Crystal record: AuCu2Ti (F-43m)

This crystal was modelled from AgCu2Al (F-43m; itself made from Cu3Al by substitution) by replacing Al by Ti, then replacing Ag by Au.

Method
We optimised the atoms and lattice with plane-wave PBE in GPAW, keeping the symmetry. For comparison we relaxed it with the machine-learned potential SevenNet-0 and PBEsol (VASP).

Computing times, on virtual CPUs of a shared server
Method | k-points | One run
PBE (GPAW) | 10×10×10 | 38 s on 2 CPUs
PBEsol (VASP) | 10×10×10 | not given
r2SCAN (VASP) | 10×10×10 | not given
SevenNet-0 | n/a | under 1 s on 1 CPU
One run is the wall time to compute the 4-atom cell from scratch, at fixed geometry with those k-points, plus any analysis of its bands, orbitals and charges, which differs between methods.

A machine-learned potential finds that this structure, once disturbed, distorts and gains at least 43 meV per atom. The density of states is a broadened average over interpolated bands, and can be 20% or more from the value at the Fermi level itself. The Fermi velocity is from interpolated bands, which at times puts it 10 to 20% too low.

Structure
The crystal is cubic, F-43m (No. 216), with a = 6.179 Å. Its sites are Ti 4a (0, 0, 0); Cu 4b (0, 0, 1/2), 4d (1/4, 1/4, 3/4); Au 4c (1/4, 1/4, 1/4).

Properties
Property | Method and value
Formation energy (eV/atom) | PBE gives −0.161, SevenNet-0 gives −0.172, PBEsol gives −0.175
Volume per atom (Å³) | PBE gives 14.74, SevenNet-0 gives 14.63, PBEsol gives 13.98
Density of states at E_F (states/eV per atom) | PBE gives 0.84, PBEsol gives 0.78
Mean Fermi velocity (10⁵ m/s) | PBE gives 3.2, PBEsol gives 3.3

It has no band gap in PBE.

Stability
At 0 K, SevenNet-0 finds it unstable against strain.